Computed properties of Sr2MnSeO6 (I4/m)

This crystal was derived from Sr2MnTeO6 (I4/m) by replacing Te by Se.

Method
r2SCAN: meta-GGA DFT, gave the structure
HSE06: hybrid DFT, relaxed for itself
PBEsol: plane-wave DFT, relaxed for itself

Computing times, on virtual CPUs of a shared Intel Xeon server
Method | k-points | One run
r2SCAN | 7×7×7 | 2.6 min on 2 CPUs
PBEsol | 7×7×7 | 2.5 min on 1 CPU
r2SCAN+rVV10 | 7×7×7 | 1.7 min on 2 CPUs
HSE06 | 7×7×7 | 3 min on 8 CPUs
PBEsol+DMFT (w2dynamics) | 8×8×8 | not given
One run is the wall time to compute the 10-atom cell from scratch, at fixed geometry with those k-points, plus any analysis of its bands, orbitals and charges, which differs between methods. DMFT's k-points and times are for primitive cells, which can have fewer atoms, and one run covers its bands and all the iterations of its loop.

The formation energy's elemental references include antiferromagnetic fcc Mn. HSE06 tends to make a metal's bands too wide and its moments too large, so a GGA is often nearer to measurement. The density of states is a broadened average over interpolated bands, and can be 20% or more from the value at the Fermi level itself. Bulk Sr2MnSeO6 was computed with parallel spins. At its relaxed geometry under PBEsol, the lower of two antiparallel starts ends about 40 meV per magnetic atom lower, so the moment, gap and stability given are not the ground state's.

Properties
Band gap (eV): r2SCAN gives 0.03, HSE06 gives 0.00, PBEsol gives 0.37
Formation energy (eV/atom): r2SCAN gives −2.103, HSE06 gives −1.840, PBEsol gives −1.999
Spin moment per atom (μB): r2SCAN gives 0.30, HSE06 gives 0.30, PBEsol gives 0.30
Volume per atom (Å³): r2SCAN gives 11.80, HSE06 gives 11.70, PBEsol gives 11.66
Bulk modulus (GPa): PBEsol gives 167
Density of states at E_F (states/eV per atom): HSE06 gives 0.03

The r2SCAN gap is so narrow that the bands may be crossed or inverted. Dynamical mean-field theory (PBEsol+DMFT in w2dynamics; U = 6.8 eV and J = 0.76 eV on Mn d; a static U of 8 eV on O p and 3 eV on Se p) describes the paramagnet at 600 K. Such results depend on U and J, and a gap is typically 0.6 eV off. The paramagnet is an insulator, whose states are 11% Mn d just below the gap and 57% just above. It has a gap of about 0.6 eV and unscreened d moments of up to 3.2 μB.

Stability
At 0 K, r2SCAN finds it unstable in this magnetic order.

Structure
The crystal is tetragonal (I4/m). Its primitive cell in fractional coordinates:
a, b, c = 5.509, 5.509, 5.509 Å; α, β, γ = 120.14°, 120.14°, 89.76°
O 0.2464 0.2464 0
O 0.7536 0.7536 0
O 0.264 0.2287 0.4926
O 0.736 0.7713 0.5074
O 0.2287 0.736 0.9647
O 0.7713 0.264 0.0353
Mn 0 0 0
Sr 0.75 0.25 0.5
Sr 0.25 0.75 0.5
Se 0.5 0.5 0